Computed properties of I3F (Cmc21)

This crystal was built from Cl3F (Cmc21) by replacing Cl by I.

Structure relaxed by HSE06+D3 in the program VASP. Relaxed separately: r2SCAN+D3(BJ) (our DFT code) and the machine-learned potential PET-MAD-S 1.6+D3(BJ).

Computing times, on virtual CPUs of a shared AMD EPYC server
Method | k-points | One run
HSE06+D3 (VASP) | 3×3×2 | not given
r2SCAN+D3(BJ) (our DFT code) | 4×4×3 | 59 s on 1 CPU
r2SCAN+D4 (VASP) | 4×4×3 | not given
SCAN+rVV10 (VASP) | 4×4×3 | not given
sX-LDA (VASP) | 3×3×2 | not given
PET-MAD-S 1.6+D3(BJ) | n/a | under 1 s on 1 CPU
One run is the wall time to compute the 8-atom cell from scratch, at fixed geometry with those k-points, plus any analysis of its bands, orbitals and charges, which differs between methods. Semilocal runs correct the energies, forces and stresses of HSE06+D3 (VASP) and sX-LDA (VASP) for a coarse k-mesh, and a single run's time leaves them out.

A machine-learned potential finds that this structure, once disturbed, distorts and gains at least 17 meV per atom. Spin-orbit coupling is left out of the properties listed below, though the crystal holds I. The formation energy's elemental references include the I2 molecule. HSE06+D3 (VASP): In tests on layered crystals, this functional mostly had a layer's own lattice within 1%, but put the layers 2 to 3% too far apart. The HSE06+D3 k-mesh is coarse, which can put its gap about 0.05 eV off.

The crystal is orthorhombic (Cmc21). Its primitive cell in POSCAR format:
I3F
1.0
4.0394 -4.705 0
4.0394 4.705 0
0 0 8.2188
F I
2 6
Direct
0.6328 0.3672 0.1478
0.3672 0.6328 0.6478
0.0115 0.9885 0.4866
0.9885 0.0115 0.9866
0.7212 0.2788 0.5562
0.2788 0.7212 0.0562
0.6769 0.3231 0.9099
0.3231 0.6769 0.4099

Property | Method and value
Band gap (eV) | HSE06+D3 gives 2.15, r2SCAN+D3(BJ) gives 1.20
Formation energy (eV/atom) | r2SCAN+D3(BJ) gives −0.687, PET-MAD-S 1.6+D3(BJ) gives −0.682
Volume per atom (Å³) | HSE06+D3 gives 39.05, r2SCAN+D3(BJ) gives 36.43, PET-MAD-S 1.6+D3(BJ) gives 36.25
Harmonic-mean electron mass (m_e) | r2SCAN+D3(BJ) gives 0.418

In HSE06+D3 the gap is indirect. PBEsol+D3(BJ) in the program GPAW disagrees on the harmonic-mean electron mass, giving 0.260 m_e. Local-orbital PBEsol+D3 in the program SIESTA disagrees on the harmonic-mean electron mass, giving 0.286 m_e.

At 0 K, HSE06+D3 finds a vibration that is very soft or unstable.